La5Pb3Br (P63/mcm)

This crystal was derived from La5Pb3Cl (P63/mcm) by replacing Cl by Br.

How was it computed?
The geometry is from PBEsol (420 eV cutoff) under symmetry constraints. Values from the machine-learned potential PET-OMat-S and r2SCAN follow a separate relaxation.

Computing times, on virtual CPUs of a shared Intel Xeon (Granite Rapids) server
Method | k-points | One run
PBEsol | 4×4×4 | 3.2 min on 1 CPU
r2SCAN | 4×4×4 | 70 s on 2 CPUs
HSE06 | 2×2×3 | 5.8 min on 4 CPUs
PET-OMat-S | n/a | under 1 s on 1 CPU
One run is the wall time to compute the 18-atom cell from scratch, at fixed geometry with those k-points, plus any analysis of its bands, orbitals and charges, which differs between methods.

The density of states is a broadened average over interpolated bands, and can be 20% or more from the value at the Fermi level itself. The formation energy's elemental references include the Br2 molecule.

Where are the atoms?
{"space_group": "P63/mcm (No. 193)", "abc_angstrom": [9.691, 9.691, 6.852], "angles": [90, 90, 120], "sites": [["Br", "2b", 0, 0, 0], ["La", "6g", 0, 0.2655, 0.25], ["La", "4d", 0.3333, 0.6667, 0], ["Pb", "6g", 0, 0.615, 0.25]]}

What does the calculation predict?
Property | PBEsol | PET-OMat-S | r2SCAN
Formation energy (eV/atom) | −0.916 | −0.885 | n/a
Volume per atom (Å³) | 30.96 | 32.61 | 32.56
Bulk modulus (GPa) | 55 | 47 | n/a
Density of states within 0.4 eV of E_F (states/eV per atom) | 0.87 | n/a | 0.75
Shear modulus (GPa) | 31 | 25 | n/a
Debye temperature from elasticity (K) | 204 | 186 | n/a
Highest phonon at Γ (cm⁻¹) | 168 | 154 | 161

It has no band gap in PBEsol, and the states at the Fermi level are mainly La d.

What is known of its stability?
At 0 K, PBEsol finds no imaginary vibration at the zone centre.